Relaxed structures: GeBi4Te7

In GeBi4Te7, one Bi atom in 12 (site 2 of 2) was replaced by Li, Pt or Au. All runs used one cell of 36 atoms, in which the atoms and the lattice relaxed.

Li substituting for Bi (site 2 of 2) in GeBi4Te7 (P-3m1), 1 in 12, relaxed in r2SCAN+rVV10:
{"group": "P31m", "cell": {"a": 7.493, "c": 24.128}, "sites": [["Bi", "1a", 0, 0, 0.1578], ["Bi", "2b", "1/3", "2/3", 0.1582], ["Bi", "2b", "1/3", "2/3", 0.4096], ["Bi", "3c", 0, 0.3336, 0.8457], ["Bi", "3c", 0, 0.339, 0.5798], ["Ge", "3c", 0, 0.6668, 0.0018], ["Li", "1a", 0, 0, 0.4135], ["Te", "1a", 0, 0, 0.6521], ["Te", "1a", 0, 0, 0.9332], ["Te", "2b", "1/3", "2/3", 0.6549], ["Te", "2b", "1/3", "2/3", 0.9331], ["Te", "3c", 0, 0.3215, 0.3454], ["Te", "3c", 0, 0.3337, 0.0697], ["Te", "3c", 0, 0.6671, 0.7731], ["Te", "3c", 0, 0.6675, 0.2304], ["Te", "3c", 0, 0.6757, 0.4979]]}

Li substituting for Bi (site 2 of 2) in GeBi4Te7 (P-3m1), 1 in 12, relaxed in rVV10:
{"group": "P31m", "cell": {"a": 7.665, "c": 24.105}, "sites": [["Bi", "1a", 0, 0, 0.161], ["Bi", "2b", "1/3", "2/3", 0.1608], ["Bi", "2b", "1/3", "2/3", 0.4093], ["Bi", "3c", 0, 0.3333, 0.8422], ["Bi", "3c", 0, 0.3398, 0.581], ["Ge", "3c", 0, 0.6658, 0.0016], ["Li", "1a", 0, 0, 0.4133], ["Te", "1a", 0, 0, 0.6541], ["Te", "1a", 0, 0, 0.9311], ["Te", "2b", "1/3", "2/3", 0.6571], ["Te", "2b", "1/3", "2/3", 0.931], ["Te", "3c", 0, 0.3173, 0.3447], ["Te", "3c", 0, 0.3333, 0.0713], ["Te", "3c", 0, 0.6666, 0.2341], ["Te", "3c", 0, 0.6674, 0.7687], ["Te", "3c", 0, 0.6766, 0.4976]]}

Pt substituting for Bi (site 2 of 2) in GeBi4Te7 (P-3m1), 1 in 12, spin-polarized, relaxed in r2SCAN+rVV10:
{"group": "P31m", "cell": {"a": 7.5, "c": 24.219}, "sites": [["Bi", "1a", 0, 0, 0.1574], ["Bi", "2b", "1/3", "2/3", 0.155], ["Bi", "2b", "1/3", "2/3", 0.4132], ["Bi", "3c", 0, 0.3334, 0.8466], ["Bi", "3c", 0, 0.3387, 0.5794], ["Ge", "3c", 0, 0.6671, 0.0012], ["Pt", "1a", 0, 0, 0.4234], ["Te", "1a", 0, 0, 0.649], ["Te", "1a", 0, 0, 0.9328], ["Te", "2b", "1/3", "2/3", 0.653], ["Te", "2b", "1/3", "2/3", 0.9327], ["Te", "3c", 0, 0.2868, 0.3535], ["Te", "3c", 0, 0.3312, 0.0689], ["Te", "3c", 0, 0.6614, 0.2277], ["Te", "3c", 0, 0.6669, 0.7744], ["Te", "3c", 0, 0.697, 0.4914]]}

Pt substituting for Bi (site 2 of 2) in GeBi4Te7 (P-3m1), 1 in 12, spin-polarized, relaxed in rVV10:
{"group": "P31m", "cell": {"a": 7.68, "c": 24.038}, "sites": [["Bi", "1a", 0, 0, 0.1613], ["Bi", "2b", "1/3", "2/3", 0.1592], ["Bi", "2b", "1/3", "2/3", 0.4119], ["Bi", "3c", 0, 0.3339, 0.8428], ["Bi", "3c", 0, 0.3376, 0.5812], ["Ge", "3c", 0, 0.6684, 0.0014], ["Pt", "1a", 0, 0, 0.4207], ["Te", "1a", 0, 0, 0.6526], ["Te", "1a", 0, 0, 0.9306], ["Te", "2b", "1/3", "2/3", 0.6559], ["Te", "2b", "1/3", "2/3", 0.9303], ["Te", "3c", 0, 0.2902, 0.3504], ["Te", "3c", 0, 0.3307, 0.0711], ["Te", "3c", 0, 0.6608, 0.2332], ["Te", "3c", 0, 0.6669, 0.7691], ["Te", "3c", 0, 0.6988, 0.4908]]}

Au substituting for Bi (site 2 of 2) in GeBi4Te7 (P-3m1), 1 in 12, relaxed in r2SCAN+rVV10 (doubtful: the cells may differ in a second way, such as a distortion that only some of them made, so their differences needn't come from the stated change):
36
Lattice="-0.032 7.4999 0.0413 -6.5093 -3.7222 0.0409 -0.2169 0.1262 24.3378" pbc="T T T"
Ge -0.034 0.029 0.026
Ge -4.398 0.023 0.068
Ge -2.238 3.781 0.068
Te -6.49 1.246 1.736
Te -2.131 1.242 1.696
Te -4.336 4.999 1.719
Bi -6.509 -1.231 3.84
Bi -4.333 2.505 3.81
Bi -2.179 6.24 3.81
Te -2.123 3.72 5.537
Te -4.253 0.005 5.55
Te -6.481 3.701 5.59
Te -4.359 5.006 8.253
Te -1.94 1.427 8.642
Te -6.56 0.976 8.684
Bi -4.387 2.64 10.055
Bi -2.325 6.213 10.056
Au -6.599 -1.182 10.364
Te -0.164 0.321 11.936
Te -4.715 -0.008 11.977
Te -2.422 3.888 12.28
Bi -4.472 -2.41 14.094
Bi -2.344 1.374 14.23
Bi -0.207 5.077 14.229
Te -2.334 -1.145 15.917
Te -0.241 2.629 15.921
Te -4.53 2.607 15.958
Te -4.616 0.167 18.92
Te -0.261 0.157 18.879
Te -2.462 3.916 18.928
Bi -2.451 1.415 20.644
Bi -0.292 5.154 20.645
Bi -4.607 -2.329 20.667
Te -2.379 -1.115 22.719
Te -0.223 2.625 22.72
Te -4.572 2.64 22.761

Au substituting for Bi (site 2 of 2) in GeBi4Te7 (P-3m1), 1 in 12, relaxed in rVV10 (doubtful: the cells may differ in a second way, such as a distortion that only some of them made, so their differences needn't come from the stated change):
36
Lattice="-0.0334 7.6794 0.0389 -6.6682 -3.8108 0.0391 -0.2131 0.1225 24.1362" pbc="T T T"
Ge -0.068 0.052 0.034
Ge -4.544 0.038 0.073
Ge -2.322 3.885 0.066
Te -2.174 1.266 1.74
Te -6.643 1.265 1.778
Te -4.443 5.115 1.759
Bi -6.705 -1.243 3.917
Bi -4.473 2.584 3.879
Bi -2.269 6.401 3.879
Te -4.372 0.016 5.639
Te -2.208 3.824 5.641
Te -6.66 3.791 5.678
Te -4.476 5.137 8.163
Te -6.713 1.042 8.512
Te -2.014 1.442 8.474
Bi -4.486 2.682 9.951
Bi -2.355 6.373 9.95
Au -6.741 -1.215 10.191
Te -0.145 0.329 11.832
Te -4.814 -0.019 11.871
Te -2.45 3.968 12.162
Bi -2.377 1.395 14.137
Bi -4.588 5.202 14.051
Bi -0.186 5.19 14.137
Te -2.369 -1.177 15.852
Te -4.622 2.659 15.891
Te -0.209 2.674 15.854
Te -0.246 0.143 18.589
Te -4.708 0.154 18.628
Te -2.502 3.994 18.633
Bi -4.712 -2.394 20.398
Bi -2.507 1.439 20.374
Bi -0.295 5.271 20.374
Te -6.873 -1.143 22.515
Te -4.658 2.68 22.512
Te -2.442 6.517 22.512
